Relaxed structures: Au2Ag

In Au2Ag, every Ag atom was replaced by Sn or Bi. Each began in the structure of Au2Ag, and the atoms and the lattice relaxed within its symmetry.

Au2Ag (P63/mmc), unstable to distortion according to a learned potential, relaxed in PBE (VASP):
{"group": "P6_3/mmc", "cell": {"a": 4.741, "c": 5.613}, "sites": [["Ag", "2c", "1/3", "2/3", 0.25], ["Au", "2a", 0, 0, 0], ["Au", "2d", "1/3", "2/3", 0.75]]}

Au2Ag (P63/mmc), unstable to distortion according to a learned potential, relaxed in r2SCAN (VASP):
{"group": "P6_3/mmc", "cell": {"a": 4.705, "c": 5.566}, "sites": [["Ag", "2c", "1/3", "2/3", 0.25], ["Au", "2a", 0, 0, 0], ["Au", "2d", "1/3", "2/3", 0.75]]}

Au2Sn (P63/mmc), unstable to distortion according to a learned potential, relaxed in PBE (VASP):
{"group": "P6_3/mmc", "cell": {"a": 5.024, "c": 5.758}, "sites": [["Au", "2a", 0, 0, 0], ["Au", "2d", "1/3", "2/3", 0.75], ["Sn", "2c", "1/3", "2/3", 0.25]]}

Au2Bi (P63/mmc), unstable to distortion according to a learned potential, relaxed in PBEsol (Quantum ESPRESSO):
{"group": "P6_3/mmc", "cell": {"a": 5.064, "c": 5.738}, "sites": [["Au", "2a", 0, 0, 0], ["Au", "2d", "1/3", "2/3", 0.75], ["Bi", "2c", "1/3", "2/3", 0.25]]}

Au2Bi (P63/mmc), unstable to distortion according to a learned potential, relaxed in PBE (VASP):
{"group": "P6_3/mmc", "cell": {"a": 5.166, "c": 5.831}, "sites": [["Au", "2a", 0, 0, 0], ["Au", "2d", "1/3", "2/3", 0.75], ["Bi", "2c", "1/3", "2/3", 0.25]]}

Au2Bi (P63/mmc), unstable to distortion according to a learned potential, relaxed in r2SCAN (VASP):
{"group": "P6_3/mmc", "cell": {"a": 5.148, "c": 5.746}, "sites": [["Au", "2a", 0, 0, 0], ["Au", "2d", "1/3", "2/3", 0.75], ["Bi", "2c", "1/3", "2/3", 0.25]]}

Au2Sn (P63/mmc), held on the lattice of Au2Ag, relaxed in PBEsol (Quantum ESPRESSO):
{"group": "P6_3/mmc", "cell": {"a": 4.641, "c": 5.509}, "sites": [["Au", "2a", 0, 0, 0], ["Au", "2d", "1/3", "2/3", 0.75], ["Sn", "2c", "1/3", "2/3", 0.25]]}

Au2Sn (P63/mmc), held on the lattice of Au2Ag, relaxed in PBE (VASP):
{"group": "P6_3/mmc", "cell": {"a": 4.741, "c": 5.613}, "sites": [["Au", "2a", 0, 0, 0], ["Au", "2d", "1/3", "2/3", 0.75], ["Sn", "2c", "1/3", "2/3", 0.25]]}
